Relaxed structures: AgBr3

Films of AgBr3 were cut with (10-10) or (11-20) faces. Each has the bulk's composition, and bare surfaces. The in-plane lattice was held at the bulk's, and all atoms relaxed.

The (10-10) surface of AgBr3 (R-3m), 12.1 Å film, relaxed in r2SCAN (VASP):
40
Lattice="24.2421 0 0 0 4.2311 0 0 0 23.8533" pbc="T T F"
Br 17.795 2.116 5.736
Br 20.464 2.116 6.515
Br 22.855 2.116 6.924
Br 6.542 0 6.979
Ag 16.896 0 7.053
Br 3.996 0 7.878
Br 15.021 2.116 7.937
Ag 7.434 2.116 8.301
Br 1.618 0 8.61
Br 12.641 2.116 8.599
Br 9.947 2.116 9.325
Ag 24.157 2.116 9.298
Br 17.835 0 9.64
Br 20.379 0 10.177
Ag 8.426 0 10.267
Ag 16.221 2.116 10.609
Br 22.867 0 10.709
Br 6.548 2.116 10.969
Br 14.66 0 11.645
Br 3.913 2.116 11.586
Br 1.502 2.116 12.208
Br 12.248 0 12.267
Br 9.613 0 12.884
Br 17.536 2.116 13.144
Ag 24.183 0 13.244
Ag 7.735 2.116 13.586
Br 20.025 2.116 13.676
Br 22.569 2.116 14.213
Br 6.215 0 14.528
Ag 16.247 0 14.556
Br 14.543 2.116 15.244
Br 3.521 0 15.255
Ag 8.727 0 15.552
Br 1.141 0 15.916
Br 12.165 2.116 15.976
Ag 23.508 2.116 16.801
Br 17.548 0 16.929
Br 9.619 2.116 16.875
Br 19.939 0 17.339
Br 22.609 0 18.118

The (10-10) surface of AgBr3 (R-3m), 12.1 Å film, relaxed in PBEsol (VASP):
40
Lattice="23.8788 0 0 0 4.1774 0 0 0 23.8533" pbc="T T F"
Br 17.509 2.089 5.856
Br 20.122 2.089 6.592
Br 22.518 2.089 6.988
Br 6.447 0 7.084
Ag 16.581 0 7.152
Br 3.888 0 7.905
Br 14.824 2.089 8.012
Ag 7.31 2.089 8.379
Br 1.504 0 8.567
Br 12.415 2.089 8.647
Ag 23.761 2.089 9.332
Br 9.799 2.089 9.372
Br 17.543 0 9.684
Br 20.063 0 10.211
Ag 8.277 0 10.251
Ag 15.962 2.089 10.649
Br 22.551 0 10.727
Br 6.481 2.089 11.025
Br 3.871 2.089 11.585
Br 14.466 0 11.663
Br 1.454 2.089 12.19
Br 12.048 0 12.268
Br 9.438 0 12.828
Br 17.247 2.089 13.126
Ag 23.836 0 13.205
Ag 7.643 2.089 13.602
Br 19.735 2.089 13.643
Br 22.255 2.089 14.17
Br 6.121 0 14.482
Ag 16.037 0 14.522
Br 3.504 0 15.207
Br 14.415 2.089 15.286
Ag 8.61 0 15.474
Br 1.095 0 15.841
Br 12.031 2.089 15.948
Ag 23.217 2.089 16.702
Br 9.472 2.089 16.769
Br 17.28 0 16.865
Br 19.676 0 17.261
Br 22.289 0 17.997

The (11-20) surface of AgBr3 (R-3m), 12.5 Å film, relaxed in r2SCAN (VASP):
24
Lattice="8.4419 0.0055 0 -2.1252 7.0135 0 0 0 23.4436" pbc="T T F"
Br 6.631 0.978 6.317
Br -0.314 6.041 6.317
Br 4.221 0.003 6.374
Ag -1.063 3.507 6.821
Ag 0 0 8.281
Br 3.158 3.51 8.643
Br 0.758 2.63 8.693
Br 5.558 4.389 8.693
Br 4.221 0.003 10.605
Br 6.666 0.794 10.576
Br -0.349 6.225 10.576
Ag -1.063 3.507 10.809
Ag 0 0 12.635
Br 3.158 3.51 12.839
Br 0.713 2.718 12.868
Br 5.603 4.301 12.868
Br 4.221 0.003 14.801
Br 6.621 0.882 14.751
Br -0.304 6.137 14.751
Ag -1.063 3.507 15.163
Ag 0 0 16.622
Br 0.749 2.534 17.126
Br 3.158 3.51 17.069
Br 5.568 4.485 17.126

The (11-20) surface of AgBr3 (R-3m), 12.5 Å film, relaxed in PBEsol (VASP):
24
Lattice="8.317 0 0 -2.0982 6.9246 0 0 0 23.4436" pbc="T T F"
Br 4.159 0 6.421
Br 6.558 0.972 6.379
Br -0.339 5.953 6.379
Ag -1.049 3.462 6.896
Ag 0 0 8.316
Br 0.723 2.585 8.739
Br 3.109 3.462 8.683
Br 5.496 4.339 8.739
Br 4.159 0 10.614
Br 6.593 0.785 10.589
Br -0.374 6.14 10.589
Ag -1.049 3.462 10.823
Ag 0 0 12.621
Br 3.109 3.462 12.83
Br 0.675 2.678 12.855
Br 5.544 4.247 12.855
Br 6.545 0.877 14.704
Br -0.327 6.048 14.704
Br 4.159 0 14.761
Ag -1.049 3.462 15.128
Ag 0 0 16.547
Br 3.109 3.462 17.023
Br 0.71 2.491 17.065
Br 5.508 4.434 17.065
